Relaxed structures: V2NiSi

In V2NiSi, every V atom was replaced by Ti or W. Each began in the structure of V2NiSi, and the atoms and the lattice relaxed within its symmetry.

V2NiSi (P4/mmm), relaxed in PBEsol:
{"group": "P4/mmm", "cell": {"a": 3.468, "c": 3.942}, "sites": [["Ni", "1a", 0, 0, 0], ["Si", "1c", 0.5, 0.5, 0], ["V", "2e", 0, 0.5, 0.5]]}

V2NiSi (P4/mmm), relaxed in HSE06:
{"group": "P4/mmm", "cell": {"a": 3.468, "c": 3.968}, "sites": [["Ni", "1a", 0, 0, 0], ["Si", "1c", 0.5, 0.5, 0], ["V", "2e", 0, 0.5, 0.5]]}

V2NiSi (P4/mmm), relaxed in HISS:
{"group": "P4/mmm", "cell": {"a": 3.455, "c": 3.954}, "sites": [["Ni", "1a", 0, 0, 0], ["Si", "1c", 0.5, 0.5, 0], ["V", "2e", 0, 0.5, 0.5]]}

Ti2NiSi (P4/mmm), unstable to distortion according to a learned potential, relaxed in PBEsol:
{"group": "P4/mmm", "cell": {"a": 3.722, "c": 3.857}, "sites": [["Ni", "1a", 0, 0, 0], ["Si", "1c", 0.5, 0.5, 0], ["Ti", "2e", 0, 0.5, 0.5]]}

Ti2NiSi (P4/mmm), unstable to distortion according to a learned potential, relaxed in HSE06:
{"group": "P4/mmm", "cell": {"a": 3.741, "c": 3.884}, "sites": [["Ni", "1a", 0, 0, 0], ["Si", "1c", 0.5, 0.5, 0], ["Ti", "2e", 0, 0.5, 0.5]]}

Ti2NiSi (P4/mmm), unstable to distortion according to a learned potential, relaxed in HISS:
{"group": "P4/mmm", "cell": {"a": 3.728, "c": 3.878}, "sites": [["Ni", "1a", 0, 0, 0], ["Si", "1c", 0.5, 0.5, 0], ["Ti", "2e", 0, 0.5, 0.5]]}

W2NiSi (P4/mmm), unstable to distortion according to a learned potential, relaxed in PBEsol:
{"group": "P4/mmm", "cell": {"a": 3.696, "c": 3.975}, "sites": [["Ni", "1a", 0, 0, 0], ["Si", "1c", 0.5, 0.5, 0], ["W", "2e", 0, 0.5, 0.5]]}

W2NiSi (P4/mmm), unstable to distortion according to a learned potential, relaxed in HSE06:
{"group": "P4/mmm", "cell": {"a": 3.708, "c": 3.97}, "sites": [["Ni", "1a", 0, 0, 0], ["Si", "1c", 0.5, 0.5, 0], ["W", "2e", 0, 0.5, 0.5]]}

W2NiSi (P4/mmm), unstable to distortion according to a learned potential, relaxed in HISS:
{"group": "P4/mmm", "cell": {"a": 3.692, "c": 3.962}, "sites": [["Ni", "1a", 0, 0, 0], ["Si", "1c", 0.5, 0.5, 0], ["W", "2e", 0, 0.5, 0.5]]}

Ti2NiSi (P4/mmm), held on the lattice of V2NiSi, spin-polarized, relaxed in r2SCAN:
{"group": "P4/mmm", "cell": {"a": 3.49, "c": 3.948}, "sites": [["Ni", "1a", 0, 0, 0], ["Si", "1c", 0.5, 0.5, 0], ["Ti", "2e", 0, 0.5, 0.5]]}

Ti2NiSi (P4/mmm), held on the lattice of V2NiSi, spin-polarized, relaxed in PBEsol:
{"group": "P4/mmm", "cell": {"a": 3.468, "c": 3.942}, "sites": [["Ni", "1a", 0, 0, 0], ["Si", "1c", 0.5, 0.5, 0], ["Ti", "2e", 0, 0.5, 0.5]]}

Ti2NiSi (P4/mmm), held on the lattice of V2NiSi, spin-polarized, relaxed in HSE06 (doubtful):
{"group": "P4/mmm", "cell": {"a": 3.468, "c": 3.968}, "sites": [["Ni", "1a", 0, 0, 0], ["Si", "1c", 0.5, 0.5, 0], ["Ti", "2e", 0, 0.5, 0.5]]}

Ti2NiSi (P4/mmm), held on the lattice of V2NiSi, spin-polarized, relaxed in HISS (doubtful):
{"group": "P4/mmm", "cell": {"a": 3.455, "c": 3.954}, "sites": [["Ni", "1a", 0, 0, 0], ["Si", "1c", 0.5, 0.5, 0], ["Ti", "2e", 0, 0.5, 0.5]]}
